Relaxed structures: Co4Al3Fe

In Co4Al3Fe, one Fe atom in 4 was replaced by Cr, Mo or Pt. All runs used one cell of 32 atoms, in which the atoms and the lattice relaxed.

Cr substituting for Fe in Co4Al3Fe (Im-3m), 1 in 4, spin-polarized, relaxed in PBE:
{"group": "Fm-3m", "cell": {"a": 11.399}, "sites": [["Al", "24d", 0, 0.25, 0.25], ["Al", "24e", 0, 0, 0.2494], ["Co", "32f", 0.1249, 0.1249, 0.3751], ["Co", "32f", 0.1254, 0.1254, 0.1254], ["Cr", "4a", 0, 0, 0], ["Fe", "4b", 0, 0, 0.5], ["Fe", "8c", 0.25, 0.25, 0.25]]}

Mo substituting for Fe in Co4Al3Fe (Im-3m), 1 in 4, spin-polarized, relaxed in PBE:
{"group": "Fm-3m", "cell": {"a": 11.458}, "sites": [["Al", "24d", 0, 0.25, 0.25], ["Al", "24e", 0, 0, 0.2532], ["Co", "32f", 0.1254, 0.1254, 0.1254], ["Co", "32f", 0.1255, 0.1255, 0.3745], ["Fe", "4b", 0, 0, 0.5], ["Fe", "8c", 0.25, 0.25, 0.25], ["Mo", "4a", 0, 0, 0]]}

Pt substituting for Fe in Co4Al3Fe (Im-3m), 1 in 4, spin-polarized, relaxed in PBE:
{"group": "Fm-3m", "cell": {"a": 11.453}, "sites": [["Al", "24d", 0, 0.25, 0.25], ["Al", "24e", 0, 0, 0.2493], ["Co", "32f", 0.1244, 0.1244, 0.3756], ["Co", "32f", 0.1285, 0.1285, 0.1285], ["Fe", "4b", 0, 0, 0.5], ["Fe", "8c", 0.25, 0.25, 0.25], ["Pt", "4a", 0, 0, 0]]}
